Crystal record: Mg3Cd3SeSTe4 (Cm)

This crystal was built from Mg3Cd3S2Te4 (Cm; itself made from CdTe by substitution) by making a 1 + 1 superlattice of S and Se (001) planes ({101} on the underlying tetragonal axes).

How was it computed?
VASP relaxed the cell in HSE06, with PBE PAW potentials (Mg, S, Se, Cd, Te_GW), a 450 eV cutoff, Gaussian smearing of 0.02 eV, 25% exact exchange screened at 0.2 1/Å, and energies, forces and stresses corrected to twice the k-points along each axis by r2SCAN's change. A copy was also relaxed with r2SCAN (VASP).

Computing times, on virtual CPUs of a shared AMD EPYC server
Method | k-points | One run
HSE06 (VASP) | 3×2×3 | 5.6 min on 12 CPUs
r2SCAN (VASP) | 6×3×6 | 3.6 min on 6 CPUs
revTPSS (VASP) | 6×3×6 | 8.8 min on 2 CPUs
r2SCAN0 (VASP) | 3×2×3 | 2.9 min on 16 CPUs
One run is the wall time to compute the 12-atom cell from scratch, at fixed geometry with those k-points, plus any analysis of its bands, orbitals and charges, which differs between methods. Semilocal runs correct the energies, forces and stresses of HSE06 (VASP) for a coarse k-mesh, and a single run's time leaves them out.

Spin-orbit coupling is left out of the properties listed below, though the crystal holds Te. The formation energy's elemental references include the S8 molecule. The HSE06 k-mesh is coarse, which can put its gap about 0.1 eV off.

Where are the atoms?
The crystal is monoclinic, Cm (No. 8), with a = 19.196 Å, b = 4.485 Å, c = 8.943 Å, β = 103.5°. Its sites are Mg 2a (0.6802, 0, 0.841), 2a (0.3198, 0, 0.651), 2a (0.3203, 0, 0.169); Se 2a (0.2517, 0, 0.876); S 2a (0.2536, 0, 0.376); Cd 2a (0.9980, 0, 0.999), 2a (0.0001, 0, 1/2), 2a (0.6800, 0, 0.339); Te 2a (0.9076, 0, 0.206), 2a (0.9073, 0, 0.702), 2a (0.5916, 0, 0.549), 2a (0.5899, 0, 0.042).

What does the calculation predict?
Property | HSE06 | r2SCAN
Band gap (eV) | 2.00 | 1.66
Formation energy (eV/atom) | −0.901 | −0.920
Volume per atom (Å³) | 31.20 | 31.16

In HSE06 the gap is direct; the valence edge is mainly Te p; the conduction edge is mainly Cd s and Te s. r2SCAN0 typically makes a semiconductor's gap 0.7 eV too wide. The hybrid r2SCAN0 in the program VASP disagrees on the band gap, giving 2.88 eV. Local-orbital WC in the program GPAW disagrees on the band gap, giving 1.04 eV.

What is known of its stability?
At 0 K, the machine-learned potential PET-OMat-S finds no imaginary vibration in a supercell of 48 atoms.